Crystal record: BaReF6 (R-3)

BaReF6 was derived from PbReF6 (R-3) by replacing Pb by Ba.

PBEsol: plane-wave DFT (GPAW), gave the structure
HSE06: hybrid DFT (VASP), at the PBEsol geometry
SevenNet-l3i5: machine-learned potential, relaxed for itself
r2SCAN: meta-GGA DFT (GPAW), at the PBEsol geometry

Computing times, on virtual CPUs of a shared Intel Xeon server
Method | k-points | One run
PBEsol (GPAW) | 6×6×6 | 2.5 min on 8 CPUs
r2SCAN (GPAW) | 6×6×6 | 7 min on 8 CPUs
HLE17 (VASP) | 6×6×6 | not given
DD-RSH-CAM (VASP) | 3×3×3 | not given
HSE06 (VASP) | 3×3×3 | not given
SevenNet-l3i5 | n/a | under 1 s on 1 CPU
One run is the wall time to compute the 8-atom cell from scratch, at fixed geometry with those k-points, plus any analysis of its bands, orbitals and charges, which differs between methods. One run of DD-RSH-CAM (VASP) leaves out the run for its permittivity. Semilocal runs correct the energies, forces and stresses of HSE06 (VASP) for a coarse k-mesh, and a single run's time leaves them out.

An atom moved by 0.9 Å as the cell relaxed, so its bonds may not be those that it was built with. The relaxed crystal lies within 0.1 Å of the higher symmetry Fm-3m. In a test of crystals so near a higher symmetry, about one in twenty had stopped over 1 meV per atom short of its minimum. Spin-orbit coupling is left out of the properties listed below, though the crystal holds Re. The HSE06 k-mesh is coarse, which can put its gap about 0.05 eV off. The spins were started parallel, and another order may lie lower.

Method | Band gap (eV) | Formation energy (eV/atom) | Spin moment per atom (μB) | Volume per atom (Å³)
PBEsol | 1.59 | −2.738 | 0.38 | 23.11
HSE06 | 4.07 | n/a | 0.37 | n/a
SevenNet-l3i5 | n/a | −2.785 | n/a | 23.84
r2SCAN | 2.67 | n/a | 0.38 | n/a

In PBEsol the valence edge is mainly Re d and F p; the conduction edge is mainly Re d. The hybrid DD-RSH-CAM in the program VASP disagrees on the band gap, giving 8.86 eV.

At 0 K, SevenNet-l3i5 finds a vibration that is very soft or unstable.

data_BaReF6
_symmetry_space_group_name_H-M 'R-3'
_symmetry_Int_Tables_number 148
_cell_length_a 6.394
_cell_length_b 6.394
_cell_length_c 15.665
_cell_angle_alpha 90
_cell_angle_beta 90
_cell_angle_gamma 120
loop_
_atom_site_label
_atom_site_fract_x
_atom_site_fract_y
_atom_site_fract_z
F1 0.191 0.3785 0.0947
Re1 0 0 0.5
Ba1 0 0 0

Ba has 6 F at 2.57 Å; Re has 6 F at 1.95 Å.